Relaxed structures: SrYCuSe3

In SrYCuSe3, one Se atom in 12 (next to 1 Cu) was replaced by P, As or Sb. All runs used one cell of 24 atoms, in which the atoms and the lattice relaxed.

P substituting for Se (next to 1 Cu) in SrYCuSe3 (P21/m), 1 in 12, relaxed in r2SCAN (VASP):
24
Lattice="0 -8.1082 0 8.5927 0 0.0035 -2.1821 4.0541 8.7751" pbc="T T T"
Se 7.392 -7.088 1.222
Se 7.392 -3.047 1.222
Y 5.401 -5.068 1.397
Y 5.409 -1.014 1.444
Se 3.402 -7.09 1.476
Se 3.402 -3.045 1.476
Sr 1.083 -1.014 1.896
Sr 1.077 -5.068 2.063
Cu 6.989 -3.046 3.697
Cu 6.989 1.019 3.697
Se 5.682 -5.068 4.25
Se 5.666 -1.014 4.271
Se 0.733 -3.037 4.481
Se 0.733 1.01 4.481
Cu -0.563 -1.014 5.067
Cu -0.586 -5.068 5.272
Sr 5.377 -3.071 6.758
Sr 5.377 1.044 6.758
Y 0.945 -3.101 7.337
Se 3.003 -1.014 7.314
Y 0.945 1.074 7.337
Se 3.036 3.041 7.337
P -0.962 3.041 7.534
Se -0.992 -1.014 7.556

P substituting for Se (next to 1 Cu) in SrYCuSe3 (P21/m), 1 in 12, relaxed in PBEsol (GPAW):
24
Lattice="0 -7.9996 0 8.4784 0 -0.0151 -2.172 3.9998 8.6577" pbc="T T T"
Se 7.319 -6.993 1.166
Se 7.319 -3.007 1.166
Y 5.343 -5 1.358
Y 5.352 -1 1.403
Se 3.361 -6.995 1.469
Se 3.361 -3.004 1.469
Sr 1.072 -1 1.894
Sr 1.067 -5 2.047
Cu 6.885 -3.006 3.6
Cu 6.885 1.006 3.6
Se 5.572 -5 4.18
Se 5.558 -1 4.202
Se 0.736 -2.994 4.422
Se 0.736 0.995 4.422
Cu -0.568 -1 5.034
Cu -0.578 -5 5.194
Sr 5.28 -3.029 6.632
Sr 5.28 1.029 6.632
Se 2.937 -1 7.183
Se 2.971 3 7.209
Y 0.905 -3.056 7.25
Y 0.905 1.056 7.25
Se -1.024 -1 7.478
P -0.996 3 7.451

As substituting for Se (next to 1 Cu) in SrYCuSe3 (P21/m), 1 in 12, relaxed in r2SCAN (VASP):
24
Lattice="0 -8.1213 0 8.6087 0 -0.0078 -2.1979 4.0606 8.7981" pbc="T T T"
Se 7.406 -7.1 1.22
Se 7.406 -3.052 1.22
Y 5.419 -5.076 1.409
Y 5.425 -1.015 1.437
Se 3.414 -7.1 1.47
Se 3.414 -3.051 1.47
Sr 1.091 -1.015 1.969
Sr 1.082 -5.076 2.055
Cu 6.998 -3.05 3.691
Cu 6.998 1.02 3.691
Se 5.69 -5.076 4.254
Se 5.673 -1.015 4.264
Se 0.733 -3.041 4.494
Se 0.733 1.011 4.494
Cu -0.572 -1.015 5.085
Cu -0.572 -5.076 5.229
Sr 5.347 -3.06 6.744
Sr 5.347 1.029 6.744
Se 2.999 -1.015 7.334
Se 3.024 3.045 7.35
Y 0.953 -3.086 7.352
Y 0.953 1.056 7.352
Se -1.006 -1.015 7.564
As -1.023 3.045 7.591

As substituting for Se (next to 1 Cu) in SrYCuSe3 (P21/m), 1 in 12, relaxed in PBEsol (GPAW):
24
Lattice="0 -8.0077 0 8.4929 0 -0.0239 -2.1849 4.0038 8.6855" pbc="T T T"
Se 7.339 -7.002 1.165
Se 7.339 -3.008 1.165
Y 5.364 -5.005 1.371
Y 5.371 -1.001 1.396
Se 3.374 -7.001 1.461
Se 3.374 -3.009 1.461
Sr 1.074 -5.005 2.046
Sr 1.085 -1.001 1.978
Cu 6.897 -3.011 3.597
Cu 6.897 1.009 3.597
Se 5.578 -5.005 4.185
Se 5.567 -1.001 4.195
Se 0.737 -2.999 4.441
Se 0.737 0.997 4.441
Cu -0.574 -1.001 5.053
Cu -0.571 -5.005 5.169
Sr 5.245 -3.014 6.618
Sr 5.245 1.012 6.618
Se 2.933 -1.001 7.209
Se 2.959 3.003 7.227
Y 0.913 -3.039 7.27
Y 0.913 1.037 7.27
Se -1.042 -1.001 7.489
As -1.061 3.003 7.52

Sb substituting for Se (next to 1 Cu) in SrYCuSe3 (P21/m), 1 in 12, relaxed in r2SCAN (VASP):
24
Lattice="0 -8.1498 0 8.6636 0 -0.0299 -2.2349 4.0749 8.8686" pbc="T T T"
Se 7.462 -7.124 1.224
Se 7.462 -3.063 1.224
Y 5.48 -5.094 1.447
Y 5.485 -1.019 1.424
Se 3.456 -7.121 1.455
Se 3.456 -3.066 1.455
Sr 1.097 -5.094 2.052
Sr 1.135 -1.019 2.164
Cu 7.043 -3.068 3.677
Cu 7.043 1.031 3.677
Se 5.709 -1.019 4.248
Se 5.718 -5.094 4.264
Se 0.727 -3.063 4.547
Se 0.727 1.025 4.547
Cu -0.59 -1.019 5.142
Cu -0.567 -5.094 5.246
Sr 5.266 -3.027 6.67
Sr 5.266 0.99 6.67
Y 0.987 -3.049 7.402
Se 3.002 -1.019 7.397
Y 0.987 1.012 7.402
Se 3.006 3.056 7.395
Se -1.047 -1.019 7.594
Sb -1.168 3.056 7.741

Sb substituting for Se (next to 1 Cu) in SrYCuSe3 (P21/m), 1 in 12, relaxed in PBEsol (GPAW):
24
Lattice="0 -8.0364 0 8.5267 0 -0.0516 -2.2223 4.0182 8.7622" pbc="T T T"
Se 7.387 -7.03 1.162
Se 7.387 -3.016 1.162
Se 3.406 -7.023 1.443
Y 5.417 -5.023 1.398
Se 3.406 -3.023 1.443
Y 5.418 -1.005 1.377
Sr 1.09 -5.023 2.056
Sr 1.131 -1.005 2.17
Cu 6.923 -3.026 3.58
Cu 6.923 1.017 3.58
Se 5.592 -5.023 4.191
Se 5.587 -1.005 4.171
Se 0.725 -3.024 4.5
Se 0.725 1.015 4.5
Cu -0.59 -1.005 5.114
Cu -0.579 -5.023 5.203
Sr 5.147 -2.983 6.536
Sr 5.147 0.974 6.536
Y 0.933 -3.005 7.323
Se 2.924 -1.005 7.279
Y 0.933 0.996 7.323
Se 2.928 3.014 7.276
Se -1.095 -1.005 7.524
Sb -1.211 3.014 7.68
